Relaxed structures: Zr3O

In Zr3O, one O atom in 6 was replaced by N or S. All runs used one cell of 24 atoms, in which the atoms and the lattice relaxed.

Zr3O (P6322), relaxed in PBEsol (VASP):
{"group": "P6_322", "cell": {"a": 5.587, "c": 5.157}, "sites": [["O", "2c", "1/3", "2/3", 0.25], ["Zr", "6g", 0, 0.3394, 0]]}

Zr3O (P6322), relaxed in rSCAN (VASP):
{"group": "P6_322", "cell": {"a": 5.645, "c": 5.187}, "sites": [["O", "2c", "1/3", "2/3", 0.25], ["Zr", "6g", 0, 0.3399, 0]]}

N substituting for O in Zr3O (P6322), 1 in 6, relaxed in PBEsol (VASP):
{"group": "R32", "cell": {"a": 9.684, "c": 15.481}, "sites": [["N", "3a", 0, 0, 0], ["O", "6c", 0, 0, 0.3333], ["O", "9e", 0, 0.6664, 0.5], ["Zr", "18f", 0.1061, 0.8856, 0.2506], ["Zr", "18f", 0.1062, 0.8884, 0.9169], ["Zr", "18f", 0.1071, 0.8873, 0.5829]]}

S substituting for O in Zr3O (P6322), 1 in 6, relaxed in PBEsol (VASP):
{"group": "R32", "cell": {"a": 9.753, "c": 15.774}, "sites": [["O", "6c", 0, 0, 0.3328], ["O", "9e", 0, 0.6726, 0.5], ["S", "3a", 0, 0, 0], ["Zr", "18f", 0.1004, 0.5516, 0.5779], ["Zr", "18f", 0.1044, 0.8864, 0.5829], ["Zr", "18f", 0.1075, 0.8877, 0.2506]]}

S substituting for O in Zr3O (P6322), 1 in 6, relaxed in rSCAN (VASP):
{"group": "R32", "cell": {"a": 9.86, "c": 15.857}, "sites": [["O", "6c", 0, 0, 0.333], ["O", "9e", 0, 0.6721, 0.5], ["S", "3a", 0, 0, 0], ["Zr", "18f", 0.1013, 0.5523, 0.5777], ["Zr", "18f", 0.1038, 0.8861, 0.5826], ["Zr", "18f", 0.1073, 0.8878, 0.2504]]}
